Relaxed structures: TaS2

The amount of Cl in TaS2 was varied, by putting it in place of one S atom in cells of 54, 24 and 6 atoms. In each cell the atoms and the lattice relaxed.

Cl substituting for S in TaS2 (P63/mmc), 2.78% Cl, relaxed in PBE+D3(BJ):
{"group": "P3m1", "cell": {"a": 9.901, "c": 11.803}, "sites": [["Cl", "1a", 0, 0, 0.1162], ["S", "1a", 0, 0, 0.375], ["S", "1b", "1/3", "2/3", 0.1178], ["S", "1b", "1/3", "2/3", 0.3843], ["S", "1c", "2/3", "1/3", 0.1148], ["S", "1c", "2/3", "1/3", 0.3864], ["S", "3d", 0.1107, 0.5553, 0.6174], ["S", "3d", 0.1108, 0.2215, 0.6159], ["S", "3d", 0.1109, 0.2219, 0.8817], ["S", "3d", 0.1111, 0.5556, 0.8811], ["S", "3d", 0.4436, 0.2218, 0.8825], ["S", "3d", 0.4441, 0.2221, 0.6161], ["S", "6e", 0.0006, 0.335, 0.3842], ["S", "6e", 0.0007, 0.3343, 0.1182], ["Ta", "3d", 0.2214, 0.4428, 0.749], ["Ta", "3d", 0.2223, 0.4447, 0.251], ["Ta", "3d", 0.2229, 0.1115, 0.7489], ["Ta", "3d", 0.2333, 0.1167, 0.253], ["Ta", "3d", 0.5568, 0.1137, 0.7495], ["Ta", "3d", 0.5585, 0.117, 0.2508]]}

Cl substituting for S in TaS2 (P63/mmc), 6.25% Cl, relaxed in PBE+D3(BJ):
{"group": "P3m1", "cell": {"a": 6.599, "c": 11.835}, "sites": [["Cl", "1a", 0, 0, 0.1173], ["S", "1a", 0, 0, 0.3757], ["S", "1c", "2/3", "1/3", 0.6159], ["S", "1c", "2/3", "1/3", 0.8813], ["S", "3d", 0.0015, 0.5007, 0.3865], ["S", "3d", 0.0023, 0.5012, 0.1183], ["S", "3d", 0.1664, 0.3328, 0.6162], ["S", "3d", 0.1668, 0.3336, 0.8805], ["Ta", "1b", "1/3", "2/3", 0.2527], ["Ta", "1b", "1/3", "2/3", 0.748], ["Ta", "3d", 0.3346, 0.1673, 0.7485], ["Ta", "3d", 0.3503, 0.1752, 0.2531]]}

Cl substituting for S in TaS2 (P63/mmc), 25% Cl, relaxed in PBE+D3(BJ):
6
Lattice="3.2801 0 0 -1.6401 2.8407 0 0 0 11.9741" pbc="T T T"
Cl 0 1.894 1.413
Ta 0 0 3.083
S 0 1.894 4.62
S 1.64 0.947 7.366
Ta 0 0 8.931
S 1.64 0.947 10.509
